Relaxed structures: MoSeTe

Biaxial strain was applied to MoSeTe in the (001) plane. Positive strain is tensile. Indices refer to the conventional cell of the ordered crystal (Pm). On the hexagonal axes of the simpler crystal in which Se and Te aren't told apart, (001) is of the type {0001}. The atoms and the rest of the lattice relaxed, so that the only stress is the imposed one.

MoSeTe (Pm), relaxed in rev-vdW-DF2 (VASP):
{"group": "Pm", "cell": {"a": 5.91, "b": 3.417, "c": 13.67, "beta": 90.0}, "sites": [["Mo", "1a", 0.3371, 0, 0.2421], ["Mo", "1a", 0.663, 0, 0.7576], ["Mo", "1b", 0.1727, 0.5, 0.7577], ["Mo", "1b", 0.8273, 0.5, 0.2425], ["Se", "1a", 0.3341, 0, 0.6369], ["Se", "1a", 0.3343, 0, 0.8786], ["Se", "1a", 0.6662, 0, 0.1228], ["Se", "1b", 0.8345, 0.5, 0.8756], ["Te", "1a", 0.6653, 0, 0.3806], ["Te", "1b", 0.1645, 0.5, 0.1069], ["Te", "1b", 0.1657, 0.5, 0.3773], ["Te", "1b", 0.8352, 0.5, 0.6214]]}

MoSeTe (Pm), -0.8% biaxial strain in the (001) plane, relaxed in rev-vdW-DF2 (VASP):
{"group": "Pm", "cell": {"a": 5.862, "b": 3.39, "c": 13.725, "beta": 90.0}, "sites": [["Mo", "1a", 0.3368, 0, 0.2421], ["Mo", "1a", 0.6632, 0, 0.7576], ["Mo", "1b", 0.1723, 0.5, 0.7577], ["Mo", "1b", 0.8278, 0.5, 0.2425], ["Se", "1a", 0.334, 0, 0.6368], ["Se", "1a", 0.3343, 0, 0.8787], ["Se", "1a", 0.6663, 0, 0.1226], ["Se", "1b", 0.8344, 0.5, 0.8759], ["Te", "1a", 0.6654, 0, 0.3808], ["Te", "1b", 0.1646, 0.5, 0.1066], ["Te", "1b", 0.1658, 0.5, 0.3777], ["Te", "1b", 0.8351, 0.5, 0.6212]]}

MoSeTe (Pm), +0.8% biaxial strain in the (001) plane, relaxed in rev-vdW-DF2 (VASP):
{"group": "Pm", "cell": {"a": 5.957, "b": 3.445, "c": 13.613, "beta": 90.0}, "sites": [["Mo", "1a", 0.3372, 0, 0.2422], ["Mo", "1a", 0.6628, 0, 0.7575], ["Mo", "1b", 0.1732, 0.5, 0.7576], ["Mo", "1b", 0.8268, 0.5, 0.2426], ["Se", "1a", 0.3343, 0, 0.637], ["Se", "1a", 0.3344, 0, 0.8785], ["Se", "1a", 0.666, 0, 0.123], ["Se", "1b", 0.8348, 0.5, 0.8752], ["Te", "1a", 0.6652, 0, 0.3806], ["Te", "1b", 0.1643, 0.5, 0.1072], ["Te", "1b", 0.1656, 0.5, 0.377], ["Te", "1b", 0.8353, 0.5, 0.6216]]}

MoSeTe (Pm), +1.6% biaxial strain in the (001) plane, relaxed in rev-vdW-DF2 (VASP):
{"group": "Pm", "cell": {"a": 6.004, "b": 3.472, "c": 13.557, "beta": 90.01}, "sites": [["Mo", "1a", 0.3375, 0, 0.7579], ["Mo", "1a", 0.6626, 0, 0.2424], ["Mo", "1b", 0.1735, 0.5, 0.2424], ["Mo", "1b", 0.8265, 0.5, 0.7574], ["Se", "1a", 0.3343, 0, 0.1216], ["Se", "1a", 0.3344, 0, 0.3629], ["Se", "1a", 0.6661, 0, 0.8769], ["Se", "1b", 0.8348, 0.5, 0.1249], ["Te", "1a", 0.6651, 0, 0.6196], ["Te", "1b", 0.1644, 0.5, 0.8925], ["Te", "1b", 0.1655, 0.5, 0.6233], ["Te", "1b", 0.8353, 0.5, 0.3781]]}

MoSeTe (Pm), +1.6% biaxial strain in the (001) plane, other dimensions held, relaxed in rev-vdW-DF2 (VASP):
{"group": "Pm", "cell": {"a": 6.004, "b": 3.472, "c": 13.67, "beta": 90.0}, "sites": [["Mo", "1a", 0.3373, 0, 0.2422], ["Mo", "1a", 0.6626, 0, 0.7575], ["Mo", "1b", 0.1735, 0.5, 0.7575], ["Mo", "1b", 0.8266, 0.5, 0.2426], ["Se", "1a", 0.3343, 0, 0.638], ["Se", "1a", 0.3343, 0, 0.8775], ["Se", "1a", 0.666, 0, 0.1242], ["Se", "1b", 0.8349, 0.5, 0.874], ["Te", "1a", 0.6654, 0, 0.3795], ["Te", "1b", 0.1643, 0.5, 0.1085], ["Te", "1b", 0.1654, 0.5, 0.3758], ["Te", "1b", 0.8354, 0.5, 0.6227]]}
